Relaxed structures: Al3B5N8

Hydrostatic pressure was applied to Al3B5N8. The atoms and the lattice relaxed at each pressure.

Al3B5N8 (Pm), at 1 GPa, relaxed in PBE+D3(BJ) (VASP):
{"group": "Pm", "cell": {"a": 4.723, "b": 2.665, "c": 12.016, "beta": 90.95}, "sites": [["Al", "1a", 0.9836, 0, 0.9766], ["Al", "1b", 0.5194, 0.5, 0.5437], ["Al", "1b", 0.8481, 0.5, 0.7141], ["B", "1a", 0.0503, 0, 0.5178], ["B", "1a", 0.3255, 0, 0.2543], ["B", "1a", 0.3365, 0, 0.7596], ["B", "1b", 0.4828, 0.5, 0.9957], ["B", "1b", 0.8288, 0.5, 0.254], ["N", "1a", 0.3287, 0, 0.4853], ["N", "1a", 0.3456, 0, 0.0139], ["N", "1a", 0.5984, 0, 0.7018], ["N", "1a", 0.6629, 0, 0.2542], ["N", "1b", 0.1593, 0.5, 0.2527], ["N", "1b", 0.1963, 0.5, 0.7781], ["N", "1b", 0.7595, 0.5, 0.9526], ["N", "1b", 0.9076, 0.5, 0.5457]]}

Al3B5N8 (Pm), at 2 GPa, relaxed in PBE+D3(BJ) (VASP):
{"group": "Pm", "cell": {"a": 4.731, "b": 2.661, "c": 11.726, "beta": 90.79}, "sites": [["Al", "1a", 0.9845, 0, 0.9807], ["Al", "1b", 0.5199, 0.5, 0.5423], ["Al", "1b", 0.8478, 0.5, 0.7158], ["B", "1a", 0.0499, 0, 0.5146], ["B", "1a", 0.3232, 0, 0.2553], ["B", "1a", 0.3365, 0, 0.76], ["B", "1b", 0.4843, 0.5, 0.9967], ["B", "1b", 0.8269, 0.5, 0.2543], ["N", "1a", 0.3291, 0, 0.4823], ["N", "1a", 0.3477, 0, 0.0149], ["N", "1a", 0.5993, 0, 0.7017], ["N", "1a", 0.6614, 0, 0.2544], ["N", "1b", 0.1567, 0.5, 0.2526], ["N", "1b", 0.1971, 0.5, 0.7784], ["N", "1b", 0.7619, 0.5, 0.9535], ["N", "1b", 0.9071, 0.5, 0.5424]]}
